Relaxed structures: TiNbO4

Biaxial strain was applied to TiNbO4 in the (001) plane. Positive strain is tensile. The atoms and the rest of the lattice relaxed, so that the only stress is the imposed one.

TiNbO4 (I-4m2), +1.2% biaxial strain in the (001) plane, spin-polarized, relaxed in PBE (VASP):
{"group": "I-4m2", "cell": {"a": 3.974, "c": 9.606}, "sites": [["Nb", "2d", 0, 0.5, 0.75], ["O", "4e", 0, 0, 0.211], ["O", "4f", 0, 0.5, 0.5403], ["Ti", "2a", 0, 0, 0]]}

TiNbO4 (I-4m2), +2.4% biaxial strain in the (001) plane, spin-polarized, relaxed in PBE (VASP):
{"group": "I-4m2", "cell": {"a": 4.021, "c": 9.457}, "sites": [["Nb", "2d", 0, 0.5, 0.75], ["O", "4e", 0, 0, 0.2131], ["O", "4f", 0, 0.5, 0.5381], ["Ti", "2a", 0, 0, 0]]}

TiNbO4 (I-4m2), +3.6% biaxial strain in the (001) plane, spin-polarized, relaxed in PBE (VASP):
{"group": "I-4m2", "cell": {"a": 4.068, "c": 9.338}, "sites": [["Nb", "2d", 0, 0.5, 0.75], ["O", "4e", 0, 0, 0.2146], ["O", "4f", 0, 0.5, 0.5365], ["Ti", "2a", 0, 0, 0]]}

TiNbO4 (I-4m2), +3.6% biaxial strain in the (001) plane, other dimensions held, spin-polarized, relaxed in PBE (VASP):
{"group": "I-4m2", "cell": {"a": 4.068, "c": 9.776}, "sites": [["Nb", "2d", 0, 0.5, 0.75], ["O", "4e", 0, 0, 0.2088], ["O", "4f", 0, 0.5, 0.5447], ["Ti", "2a", 0, 0, 0]]}
